Relaxed structures: Mg3Y4Ga

Biaxial strain was applied to Mg3Y4Ga in the (001) plane. Positive strain is tensile. Indices refer to the conventional cell of the ordered crystal (P4/mmm). The atoms and the rest of the lattice relaxed, so that the only stress is the imposed one.

Mg3Y4Ga (P4/mmm), relaxed in PBEsol (VASP):
{"group": "P4/mmm", "cell": {"a": 3.656, "c": 15.118}, "sites": [["Ga", "1d", 0.5, 0.5, 0.5], ["Mg", "1c", 0.5, 0.5, 0], ["Mg", "2h", 0.5, 0.5, 0.2573], ["Y", "2g", 0, 0, 0.1303], ["Y", "2g", 0, 0, 0.3886]]}

Mg3Y4Ga (P4/mmm), +1.5% biaxial strain in the (001) plane, relaxed in r2SCAN (VASP):
{"group": "P4/mmm", "cell": {"a": 3.784, "c": 14.858}, "sites": [["Ga", "1d", 0.5, 0.5, 0.5], ["Mg", "1c", 0.5, 0.5, 0], ["Mg", "2h", 0.5, 0.5, 0.2565], ["Y", "2g", 0, 0, 0.1299], ["Y", "2g", 0, 0, 0.3869]]}

Mg3Y4Ga (P4/mmm), +1.5% biaxial strain in the (001) plane, relaxed in PBEsol (VASP):
{"group": "P4/mmm", "cell": {"a": 3.711, "c": 14.806}, "sites": [["Ga", "1d", 0.5, 0.5, 0.5], ["Mg", "1c", 0.5, 0.5, 0], ["Mg", "2h", 0.5, 0.5, 0.257], ["Y", "2g", 0, 0, 0.13], ["Y", "2g", 0, 0, 0.3877]]}

Mg3Y4Ga (P4/mmm), +3% biaxial strain in the (001) plane, relaxed in r2SCAN (VASP):
{"group": "P4/mmm", "cell": {"a": 3.84, "c": 14.62}, "sites": [["Ga", "1d", 0.5, 0.5, 0.5], ["Mg", "1c", 0.5, 0.5, 0], ["Mg", "2h", 0.5, 0.5, 0.2563], ["Y", "2g", 0, 0, 0.1296], ["Y", "2g", 0, 0, 0.3864]]}

Mg3Y4Ga (P4/mmm), +3% biaxial strain in the (001) plane, relaxed in PBEsol (VASP):
{"group": "P4/mmm", "cell": {"a": 3.766, "c": 14.53}, "sites": [["Ga", "1d", 0.5, 0.5, 0.5], ["Mg", "1c", 0.5, 0.5, 0], ["Mg", "2h", 0.5, 0.5, 0.2568], ["Y", "2g", 0, 0, 0.1297], ["Y", "2g", 0, 0, 0.387]]}

Mg3Y4Ga (P4/mmm), +4.5% biaxial strain in the (001) plane, relaxed in r2SCAN (VASP):
{"group": "P4/mmm", "cell": {"a": 3.896, "c": 14.392}, "sites": [["Ga", "1d", 0.5, 0.5, 0.5], ["Mg", "1c", 0.5, 0.5, 0], ["Mg", "2h", 0.5, 0.5, 0.2564], ["Y", "2g", 0, 0, 0.1297], ["Y", "2g", 0, 0, 0.386]]}

Mg3Y4Ga (P4/mmm), +4.5% biaxial strain in the (001) plane, relaxed in PBEsol (VASP):
{"group": "P4/mmm", "cell": {"a": 3.82, "c": 14.272}, "sites": [["Ga", "1d", 0.5, 0.5, 0.5], ["Mg", "1c", 0.5, 0.5, 0], ["Mg", "2h", 0.5, 0.5, 0.2568], ["Y", "2g", 0, 0, 0.1295], ["Y", "2g", 0, 0, 0.3864]]}

Mg3Y4Ga (P4/mmm), +4.5% biaxial strain in the (001) plane, other dimensions held, relaxed in r2SCAN (VASP):
{"group": "P4/mmm", "cell": {"a": 3.896, "c": 15.112}, "sites": [["Ga", "1d", 0.5, 0.5, 0.5], ["Mg", "1c", 0.5, 0.5, 0], ["Mg", "2h", 0.5, 0.5, 0.2567], ["Y", "2g", 0, 0, 0.1301], ["Y", "2g", 0, 0, 0.3876]]}

Mg3Y4Ga (P4/mmm), +4.5% biaxial strain in the (001) plane, other dimensions held, relaxed in PBEsol (VASP):
{"group": "P4/mmm", "cell": {"a": 3.82, "c": 15.118}, "sites": [["Ga", "1d", 0.5, 0.5, 0.5], ["Mg", "1c", 0.5, 0.5, 0], ["Mg", "2h", 0.5, 0.5, 0.2574], ["Y", "2g", 0, 0, 0.1303], ["Y", "2g", 0, 0, 0.3887]]}
